Relaxed structures: NbVO5

The amount of Hf in NbVO5 was varied, by putting it in place of one Nb atom in cells of 56 and 28 atoms. In each cell the atoms and the lattice relaxed.

NbVO5 (Pmn21), relaxed in r2SCAN:
{"group": "Pmn2_1", "cell": {"a": 3.699, "b": 4.029, "c": 12.318}, "sites": [["Nb", "2a", 0, 0.0803, 0.1474], ["O", "2a", 0, 0.0124, 0.9923], ["O", "2a", 0, 0.4942, 0.8502], ["O", "2a", 0, 0.5186, 0.1448], ["O", "2a", 0, 0.9894, 0.3216], ["O", "2a", 0, 0.9959, 0.6904], ["V", "2a", 0, 0.1015, 0.8533]]}

Hf substituting for Nb in NbVO5 (Pmn21), 12.5% Hf, relaxed in r2SCAN:
56
Lattice="0 7.9591 -0.0027 7.4314 -3.9795 0.0014 0.0001 0.0045 -12.4137" pbc="T T T"
O 0.186 2.129 -10.738
O 0.186 5.965 -10.731
O 3.909 -1.909 -10.617
Hf 0.186 0.138 -10.587
Nb 3.905 0.291 -10.578
O 3.894 2.071 -10.618
Nb 0.186 4.111 -10.565
Nb 3.898 4.271 -10.58
O 2.1 0.017 -9.985
O 5.748 0.034 -10.007
O 2.055 4.013 -10.008
O 5.703 3.997 -9.987
O 0.186 -0.068 -8.377
O 3.924 -0.037 -8.378
O 0.186 3.928 -8.437
O 3.879 3.942 -8.379
O 2.043 2.006 -8.05
O 5.76 -1.973 -8.049
V 2.046 -0.385 -8.011
V 5.738 -0.385 -8.006
O 5.755 2.008 -8.042
V 2.065 3.594 -8.007
V 5.757 3.594 -8.012
O 2.048 5.987 -8.044
O 2.07 -0.031 -6.294
O 5.787 -0.04 -6.29
O 2.016 3.94 -6.292
O 5.733 3.949 -6.296
O 5.76 -2.054 -4.411
Nb 2.052 -0.279 -4.38
Nb 5.761 -0.278 -4.374
O 2.043 1.926 -4.412
O 5.751 1.925 -4.416
Nb 2.042 3.702 -4.375
Nb 5.751 3.701 -4.381
O 2.052 5.904 -4.417
O 0.186 -0.016 -3.868
O 3.907 -0.007 -3.844
O 0.186 3.982 -3.846
O 3.896 3.973 -3.845
O 5.753 0.05 -2.22
O 2.054 0.062 -2.241
O 2.05 4.029 -2.221
O 5.749 4.041 -2.243
O 3.896 -1.997 -1.862
V 0.186 0.418 -1.858
O 0.186 2.015 -1.902
O 3.906 1.982 -1.863
O 0.186 5.962 -1.872
V 3.9 0.395 -1.812
V 0.186 4.368 -1.826
V 3.903 4.375 -1.813
O 0.186 0.072 -0.198
O 3.893 0.058 -0.097
O 0.186 4.037 -0.134
O 3.91 4.038 -0.098

Hf substituting for Nb in NbVO5 (Pmn21), 12.5% Hf, relaxed in PBEsol:
56
Lattice="0 7.8949 -0.0032 7.4246 -3.9475 0.0017 0.0001 0.0053 -12.4111" pbc="T T T"
O 0.186 2.109 -10.77
O 0.186 5.913 -10.758
O 3.904 -1.887 -10.621
Hf 0.186 0.108 -10.582
Nb 3.903 0.268 -10.572
O 3.892 2.06 -10.622
Nb 0.186 4.046 -10.553
Nb 3.893 4.216 -10.573
O 2.097 0.021 -9.977
O 5.743 0.034 -9.998
O 2.053 3.982 -10
O 5.699 3.968 -9.979
O 0.186 -0.07 -8.373
O 3.919 -0.037 -8.378
O 0.186 3.898 -8.438
O 3.877 3.91 -8.38
O 5.758 -1.968 -8.046
V 2.043 -0.373 -8.008
V 5.733 -0.372 -8.002
O 2.038 1.979 -8.048
O 5.749 1.979 -8.04
V 2.063 3.576 -8.004
V 5.753 3.574 -8.01
O 2.047 5.926 -8.042
O 2.072 -0.032 -6.291
O 5.783 -0.04 -6.286
O 2.013 3.907 -6.287
O 5.724 3.916 -6.292
O 5.754 -2.041 -4.414
Nb 2.051 -0.254 -4.375
Nb 5.756 -0.254 -4.367
O 2.042 1.906 -4.416
O 5.745 1.905 -4.42
Nb 2.04 3.694 -4.369
Nb 5.745 3.693 -4.376
O 2.051 5.852 -4.422
O 0.186 -0.014 -3.867
O 3.904 -0.005 -3.837
O 3.892 3.942 -3.839
O 0.186 3.951 -3.843
O 2.053 0.062 -2.242
O 5.747 0.052 -2.22
O 2.049 3.999 -2.222
O 5.743 4.01 -2.244
O 3.894 -1.968 -1.861
V 0.186 0.404 -1.858
O 0.186 2.011 -1.899
O 3.902 1.98 -1.862
O 0.186 5.933 -1.881
V 3.897 0.384 -1.81
V 0.186 4.329 -1.824
V 3.899 4.332 -1.812
O 0.186 0.068 -0.197
O 3.89 0.061 -0.093
O 0.186 4.016 -0.136
O 3.906 4.008 -0.095

Hf substituting for Nb in NbVO5 (Pmn21), 12.5% Hf, relaxed in r2SCAN+rVV10:
56
Lattice="0 7.9132 -0.0029 7.4141 -3.9566 0.0015 0.0001 0.0049 -12.4017" pbc="T T T"
O 0.185 2.116 -10.743
O 0.185 5.932 -10.737
O 3.902 -1.888 -10.607
Hf 0.185 0.119 -10.578
Nb 3.896 0.285 -10.568
O 3.883 2.069 -10.608
Nb 0.185 4.071 -10.553
Nb 3.889 4.241 -10.57
O 2.095 0.016 -9.972
O 5.734 0.035 -9.993
O 2.051 3.992 -9.994
O 5.69 3.973 -9.973
O 0.185 -0.07 -8.366
O 3.914 -0.037 -8.366
O 0.185 3.905 -8.427
O 3.871 3.92 -8.367
O 5.748 -1.973 -8.046
V 2.041 -0.385 -8.003
V 5.725 -0.384 -7.997
O 2.037 1.983 -8.047
O 5.741 1.983 -8.036
V 2.06 3.573 -7.999
V 5.744 3.572 -8.004
O 2.044 5.94 -8.037
O 2.067 -0.03 -6.288
O 5.777 -0.042 -6.283
O 2.008 3.915 -6.285
O 5.718 3.927 -6.289
O 5.747 -2.05 -4.405
Nb 2.048 -0.27 -4.376
Nb 5.748 -0.269 -4.369
O 2.038 1.907 -4.406
O 5.736 1.906 -4.413
Nb 2.037 3.687 -4.371
Nb 5.737 3.686 -4.378
O 2.049 5.862 -4.415
O 0.185 -0.015 -3.863
O 3.898 -0.004 -3.837
O 0.185 3.963 -3.84
O 3.886 3.952 -3.838
O 2.05 0.062 -2.236
O 5.74 0.052 -2.214
O 2.045 4.009 -2.216
O 5.735 4.018 -2.238
O 3.888 -1.972 -1.864
V 0.185 0.416 -1.856
O 0.185 2.017 -1.903
O 3.896 1.985 -1.865
O 0.185 5.944 -1.876
V 3.891 0.396 -1.81
V 0.185 4.347 -1.823
V 3.894 4.352 -1.811
O 0.185 0.074 -0.197
O 3.883 0.061 -0.096
O 0.185 4.019 -0.135
O 3.902 4.018 -0.097

Hf substituting for Nb in NbVO5 (Pmn21), 12.5% Hf, relaxed in HSE06:
56
Lattice="0 8.0569 -0.0088 7.4206 -4.0284 0.0045 0.0001 0.0142 -12.2906" pbc="T T T"
O 0.186 2.16 -10.613
O 0.186 6.045 -10.627
O 3.906 -1.949 -10.509
Hf 0.186 0.15 -10.477
Nb 3.901 0.329 -10.47
O 3.886 2.08 -10.513
Nb 0.186 4.238 -10.465
Nb 3.89 4.357 -10.475
O 2.1 0.021 -9.892
O 5.746 0.049 -9.921
O 5.692 4.05 -9.896
O 2.046 4.077 -9.925
O 0.186 3.95 -8.38
O 0.186 -0.054 -8.301
O 3.922 -0.037 -8.306
O 3.87 3.991 -8.311
O 5.736 -1.963 -7.957
O 2.056 2.065 -7.961
O 5.755 2.079 -7.955
O 2.037 6.107 -7.96
V 2.048 -0.39 -7.93
V 5.722 -0.403 -7.932
V 2.07 3.626 -7.936
V 5.744 3.638 -7.935
O 2.072 -0.017 -6.233
O 5.785 -0.029 -6.237
O 2.007 4 -6.241
O 5.72 4.012 -6.238
O 5.757 -2.05 -4.364
O 2.034 1.979 -4.369
O 5.74 1.974 -4.37
O 2.052 6.002 -4.374
Nb 2.052 -0.306 -4.329
Nb 5.753 -0.302 -4.327
Nb 2.039 3.727 -4.331
Nb 5.74 3.722 -4.333
O 0.186 -0.022 -3.832
O 3.904 -0.007 -3.809
O 0.186 4.046 -3.808
O 3.888 4.022 -3.814
O 5.75 0.048 -2.202
O 2.045 0.075 -2.228
O 2.042 4.077 -2.206
O 5.746 4.103 -2.232
V 0.186 0.46 -1.865
O 0.186 2.028 -1.902
O 3.883 -2.058 -1.826
V 3.896 0.412 -1.799
O 3.908 1.971 -1.831
V 0.186 4.408 -1.817
V 3.896 4.44 -1.804
O 0.186 5.97 -1.786
O 0.186 0.12 -0.204
O 3.886 0.049 -0.101
O 0.186 4.015 -0.114
O 3.905 4.077 -0.106

Hf substituting for Nb in NbVO5 (Pmn21), 25% Hf, spin-polarized, relaxed in r2SCAN (doubtful):
28
Lattice="-3.7228 4.0566 -0.0092 -3.7228 -4.0566 0.0091 -0.0001 -0.0307 12.3451" pbc="T T T"
O -3.537 2.049 1.65
O -3.537 -1.924 1.739
Hf -7.26 0.035 1.815
Nb -3.537 0.233 1.822
O -5.351 0.03 2.411
O -1.722 0.03 2.411
O -7.26 -0.059 4.005
O -3.537 -0.111 3.979
O -5.368 2.05 4.345
O -5.428 -2.006 4.354
V -5.401 -0.423 4.388
V -1.672 -0.423 4.388
O -5.372 -0.045 6.094
O -1.701 -0.045 6.094
O -5.334 -2.095 7.973
Nb -5.386 -0.334 8.006
Nb -1.687 -0.334 8.006
O -5.462 1.962 7.964
O -7.26 -0.092 8.511
O -3.537 0.055 8.525
O -5.399 0.052 10.129
O -1.674 0.052 10.129
O -3.537 -2.006 10.358
V -3.537 -3.587 10.487
V -3.537 0.366 10.545
O -3.537 1.944 10.627
O -3.537 -3.838 12.182
O -3.537 -0.108 12.258

Hf substituting for Nb in NbVO5 (Pmn21), 25% Hf, spin-polarized, relaxed in PBEsol:
28
Lattice="-3.7252 3.9197 -0.0081 -3.7252 -3.9197 0.008 -0.0001 -0.0261 12.4936" pbc="T T T"
O -3.539 -1.84 1.606
O -3.539 1.943 1.617
Hf -7.264 0.069 1.853
Nb -3.539 0.065 1.901
O -5.368 0.028 2.495
O -1.71 0.028 2.495
O -3.539 -0.067 4.046
O -7.264 -0.087 4.082
O -5.392 -1.976 4.427
O -5.411 1.944 4.419
V -5.414 -0.377 4.461
V -1.664 -0.377 4.461
O -5.381 -0.041 6.177
O -1.697 -0.041 6.177
O -5.423 1.888 8.044
O -5.38 -2.032 8.052
Nb -5.396 -0.24 8.101
Nb -1.682 -0.24 8.101
O -7.264 -0.032 8.617
O -3.539 0.01 8.623
O -5.398 0.052 10.234
O -1.68 0.052 10.234
V -3.539 -3.542 10.642
O -3.539 -1.929 10.6
O -3.539 1.964 10.619
V -3.539 0.355 10.664
O -7.264 0.055 12.301
O -3.539 0.054 12.362

Hf substituting for Nb in NbVO5 (Pmn21), 25% Hf, spin-polarized, relaxed in r2SCAN+rVV10:
28
Lattice="-3.7135 4.027 -0.0109 -3.7135 -4.027 0.0108 -0.0001 -0.0357 12.3296" pbc="T T T"
O -3.528 2.036 1.62
O -3.528 -1.906 1.734
Hf -7.241 0.036 1.813
Nb -3.528 0.222 1.819
O -5.339 0.029 2.413
O -1.717 0.029 2.413
O -7.241 -0.057 4.005
O -3.528 -0.12 3.974
O -5.422 -2.01 4.346
O -5.347 2.017 4.335
V -5.389 -0.425 4.383
V -1.666 -0.425 4.383
O -5.355 -0.049 6.088
O -1.7 -0.049 6.088
O -5.29 -2.094 7.963
Nb -5.369 -0.329 7.997
Nb -1.687 -0.329 7.997
O -5.479 1.933 7.952
O -7.241 -0.125 8.507
O -3.528 0.084 8.515
O -5.384 0.049 10.12
O -1.672 0.049 10.12
O -3.528 -1.984 10.324
V -3.528 -3.565 10.475
V -3.528 0.365 10.536
O -3.528 1.946 10.635
O -3.528 -3.787 12.172
O -3.528 -0.129 12.24

Hf substituting for Nb in NbVO5 (Pmn21), 25% Hf, spin-polarized, relaxed in HISS:
28
Lattice="-3.7111 4.0825 -0.0058 -3.7111 -4.0825 0.0057 -0.0001 -0.0209 12.1915" pbc="T T T"
O -3.526 -1.937 1.735
O -3.526 2.053 1.672
Hf -7.237 0.008 1.786
Nb -3.526 0.26 1.808
O -5.332 0.035 2.375
O -1.72 0.035 2.375
O -3.526 -0.088 3.924
O -7.237 -0.091 3.952
O -5.378 -1.966 4.305
V -5.379 -0.423 4.333
V -1.672 -0.423 4.333
O -5.385 2.117 4.3
O -5.355 -0.032 6.013
O -1.696 -0.032 6.013
O -5.355 -2.074 7.878
Nb -5.373 -0.34 7.913
Nb -1.678 -0.34 7.913
O -5.407 2.008 7.873
O -7.237 -0.051 8.397
O -3.526 0.014 8.418
O -5.382 0.067 9.991
O -1.669 0.067 9.991
V -3.526 -3.593 10.345
O -3.526 -2.048 10.264
V -3.526 0.374 10.407
O -3.526 1.909 10.457
O -7.237 0.166 11.995
O -3.526 -0.072 12.111

Hf substituting for Nb in NbVO5 (Pmn21), 25% Hf, spin-polarized, relaxed in HSE06:
28
Lattice="-3.7172 4.1029 -0.0074 -3.7172 -4.1029 0.0073 -0.0001 -0.0258 12.258" pbc="T T T"
O -3.531 -1.952 1.736
O -3.531 2.061 1.673
Hf -7.249 0.016 1.797
Nb -3.531 0.26 1.812
O -5.34 0.032 2.388
O -1.723 0.032 2.388
O -3.531 -0.089 3.946
O -7.249 -0.082 3.971
O -5.392 -1.985 4.335
O -5.388 2.118 4.327
V -5.388 -0.426 4.359
V -1.675 -0.426 4.359
O -5.365 -0.033 6.048
O -1.698 -0.033 6.048
O -5.361 -2.087 7.915
O -5.419 2.016 7.907
Nb -5.381 -0.348 7.952
Nb -1.681 -0.348 7.952
O -7.249 -0.055 8.443
O -3.531 0.018 8.463
O -5.391 0.058 10.047
O -1.672 0.058 10.047
O -3.531 -2.057 10.318
V -3.531 -3.618 10.404
V -3.531 0.37 10.466
O -3.531 1.921 10.53
O -7.249 0.173 12.067
O -3.531 -0.086 12.177
